Crystal record: Si2Se3 (R-3m)

Si2Se3 was built from Ge2Se3 (R-3m) by replacing Ge by Si.

Method
The geometry is from r2SCAN+rVV10 (our DFT code, 500 eV cutoff) under symmetry constraints. Values from rVV10 (our DFT code) follow a separate relaxation.

Computing times, on virtual CPUs of a shared AMD EPYC server
Method | k-points | One run
r2SCAN+rVV10 (our DFT code) | 11×11×11 | 81 s on 1 CPU
rVV10 (our DFT code) | 11×11×11 | 45 s on 1 CPU
mBEEF (VASP) | 11×11×11 | not given
SCAN (VASP) | 11×11×11 | not given
HSE06 (our DFT code) | 9×9×9 | 2 min on 8 CPUs
One run is the wall time to compute the 5-atom cell from scratch, at fixed geometry with those k-points, plus any analysis of its bands, orbitals and charges, which differs between methods.

The density of states is a broadened average over interpolated bands, and can be 20% or more from the value at the Fermi level itself.

Structure
The crystal is trigonal (R-3m). Its primitive cell in extended XYZ format, in Å:
5
Lattice="-3.6071 0 0 1.8036 -3.1239 0 1.8036 1.0413 9.1671" pbc="T T T"
Si -1.804 -1.041 1.621
Si 1.804 -1.041 7.546
Se 0 0 0
Se 0 0 6.202
Se 0 -2.083 2.966

Properties
Property | r2SCAN+rVV10 | rVV10
Formation energy (eV/atom) | −0.222 | −0.123
Volume per atom (Å³) | 20.66 | 21.61
Bulk modulus (GPa) | n/a | 41
Density of states at E_F (states/eV per atom) | 0.27 | 0.38
Shear modulus (GPa) | n/a | 16
Highest phonon at Γ (cm⁻¹) | 408 | 373

It has no band gap in r2SCAN+rVV10, and the states at the Fermi level are mainly Se p and Si s. It has none in HSE06 either.

Stability
At 0 K, r2SCAN+rVV10 finds no imaginary vibration at the zone centre, though rVV10 finds it unstable, with imaginary vibration at the zone centre (down to 54i cm⁻¹).